Rh3Co2Al5 (C2/m)

The starting structure is that of RhAl (Pm-3m), with 2/5 of the Rh replaced by Co in one ordered arrangement.

Method
The geometry is from PBE (VASP, 450 eV cutoff) under symmetry constraints. Values from the machine-learned potential SevenNet-0 follow a separate relaxation.

Computing times, on virtual CPUs of a shared server
Method | k-points | One run
PBE (VASP) | 8×8×6 | not given
r2SCAN (GPAW) | 8×8×6 | 10 min on 8 CPUs
SevenNet-0 | n/a | under 1 s on 1 CPU
One run is the wall time to compute the 10-atom cell from scratch, at fixed geometry with those k-points, plus any analysis of its bands, orbitals and charges, which differs between methods.

The density of states is a broadened average over interpolated bands, and can be 20% or more from the value at the Fermi level itself. The properties listed below are for a state with no moment on Co.

Structure
The crystal is monoclinic (C2/m). Its primitive cell in POSCAR format:
Rh3Co2Al5
1.0
6.2522 -2.0839 -0.0097
6.2522 2.0839 -0.0097
-1.397 0 4.9226
Al Co Rh
5 2 3
Direct
0.6998 0.6998 0.8076
0.0967 0.0967 0.3921
0.5 0.5 0
0.9033 0.9033 0.6079
0.3002 0.3002 0.1924
0.0994 0.0994 0.9002
0.9006 0.9006 0.0998
0.2992 0.2992 0.7008
0.7008 0.7008 0.2992
0.5 0.5 0.5

Stability
At 0 K, SevenNet-0 finds no imaginary vibration in a supercell of 80 atoms.

Properties
Method | Formation energy (eV/atom) | Volume per atom (Å³) | Bulk modulus (GPa) | Density of states at E_F (states/eV per atom)
PBE | −0.867 | 12.82 | n/a | 0.37
SevenNet-0 | −0.907 | 12.92 | 178 | n/a

It has no band gap in PBE, and the states at the Fermi level are mainly Co d and Rh d.